Crystal record: Mn2FeP12 (P-1)

The starting structure is that of MnP4 (P-1), with the Mn on one of its sites replaced by Fe.

VASP relaxed the atoms and the lattice in PBE, with PBE PAW potentials (P, Mn_pv, Fe_pv), a 520 eV cutoff, Gaussian smearing of 0.1 eV and 6×5×2 k-points along the computed cell's own vectors. The spins are collinear and spin–orbit coupling is left out, so no moment has an orbital part. An atom's moment is the part within a sphere round it, so the atoms' moments needn't add up to the cell's. In a test, such moments on V to Ni lay typically 0.2 to 0.4 μB from measured ordered moments. In a test, a search of spin orders like the one below ended with antiparallel spins for three in four known antiferromagnets, and with parallel ones for seven in eight ferromagnets.

Computing times, on virtual CPUs of a shared Intel Xeon server
Method | k-points | Work | Runs | Total CPU time
PBE (VASP) | 6×5×2 | 1 cell of 30 atoms, relaxed | 8 | 14 h
A total includes any relaxation, mostly from another method's geometry, and further runs for band edges, spin states, other properties or references, whose cells and meshes can differ.

The PBE formation energy is against the pure elements, each relaxed by the same method, and has no fitted corrections. In a test on known compounds, such values lay typically 0.05 eV per atom from measured enthalpies, and over 0.18 in one case of ten. It doesn't show whether the crystal is stable against other compounds.

The crystal is triclinic (P-1). Its 30-atom cell in JSON:
{"lattice_angstrom": [[5.0969, 0.017, 0.0412], [2.5384, 5.2718, 0.0949], [1.5998, -0.2042, 16.4968]], "species": ["P", "P", "P", "P", "P", "P", "P", "P", "P", "P", "P", "P", "P", "P", "P", "P", "P", "P", "P", "P", "P", "P", "P", "P", "Mn", "Mn", "Mn", "Mn", "Fe", "Fe"], "fractional": [[0.9283, 0.222, 0.2713], [0.6507, 0.7766, 0.7726], [0.9474, 0.5345, 0.4345], [0.3839, 0.8568, 0.5491], [0.5624, 0.5612, 0.1135], [0.6244, 0.4853, 0.6137], [0.7193, 0.8354, 0.9006], [0.9454, 0.1666, 0.7814], [0.3673, 0.1658, 0.7276], [0.3108, 0.8128, 0.9456], [0.9848, 0.5676, 0.0644], [0.6161, 0.1432, 0.4509], [0.2807, 0.1646, 0.0994], [0.0152, 0.4324, 0.9356], [0.4376, 0.4388, 0.8865], [0.9515, 0.8722, 0.6002], [0.0717, 0.778, 0.7287], [0.6892, 0.1872, 0.0544], [0.6327, 0.8342, 0.2724], [0.3493, 0.2234, 0.2274], [0.0485, 0.1278, 0.3998], [0.0546, 0.8334, 0.2186], [0.3756, 0.5147, 0.3863], [0.0526, 0.4655, 0.5655], [0.1257, 0.875, 0.0747], [0.8743, 0.125, 0.9253], [0.4932, 0.5256, 0.2527], [0.5068, 0.4744, 0.7473], [0.4985, 0.1693, 0.5873], [0.5015, 0.8307, 0.4127]]}

Spin moments in μB, in the same order of atoms:
PBE: −0.01 0.01 0.00 0.00 0.00 −0.01 0.00 0.01 −0.01 0.00 0.00 0.00 0.00 0.00 0.00 0.00 0.01 0.00 0.01 −0.01 0.00 −0.01 0.01 0.00 0.02 −0.02 0.73 −0.73 −0.21 0.21

Net spin moment of the 30-atom cell: PBE gives 0.00 μB
Formation energy: PBE gives −0.365 eV/atom
Volume: PBE gives 14.74 Å³ per atom

In PBE the state given has antiparallel spins that cancel, and a gap at the computed k-points. Its spins started with sizes of 4 μB on some of the Mn. The crystal was first relaxed from a start with parallel spins, and one other pattern of signs was then tried at that geometry. That lay 2 meV per atom of Mn below the first state, so it was relaxed in its turn and is the one given. The first had parallel spins, with a net moment of 2.00 μB for this cell. So small a difference leaves the true order open. The relaxation kept the symmetry of the atoms and their starting spins. Any distortions of under 0.02 Å were then averaged out.